Computed properties of YCuF2Cl2 (P4mm)

YCuF2Cl2 was built from LuCuF2Cl2 (P4mm; itself made from CaFCl by substitution) by replacing Lu by Y.

The DFT code relaxed the cell in PBE+D3(BJ), with the DFT code's soft PAW datasets, plane waves to 420 eV, Gaussian smearing of 0.1 eV. A copy was also relaxed with r2SCAN+rVV10.

Computing times, on virtual CPUs of a shared Intel Xeon (Granite Rapids) server
Method | k-points | One run
PBE+D3(BJ) | 10×10×5 | 86 s on 1 CPU
r2SCAN+rVV10 | 10×10×5 | 74 s on 1 CPU
One run is the wall time to compute the 6-atom cell from scratch, at fixed geometry with those k-points, plus any analysis of its bands, orbitals and charges, which differs between methods.

A machine-learned potential finds that this structure, once disturbed, distorts and gains at least 83 meV per atom.

The crystal is tetragonal (P4mm). Its primitive cell in extended XYZ format, in Å:
6
Lattice="3.735 0 0 0 3.735 0 0 0 7.6101" pbc="T T T"
F 1.868 0 0.358
F 0 1.868 0.358
Cl 1.868 1.868 5.164
Cl 0 0 2.784
Cu 0 0 5.183
Y 1.868 1.868 1.374

Y has 4 F at 2.13 Å; Cu has 5 Cl at 2.40 to 2.64 Å.

Method | Band gap (eV) | Formation energy (eV/atom) | Volume per atom (Å³) | Harmonic-mean electron mass (m_e)
PBE+D3(BJ) | 0.83 | −2.317 | 17.69 | 0.428
r2SCAN+rVV10 | 1.33 | −2.600 | 16.86 | 0.445

In PBE+D3(BJ) the gap is indirect; the valence edge is mainly Cu d; the conduction edge is mainly Cu s.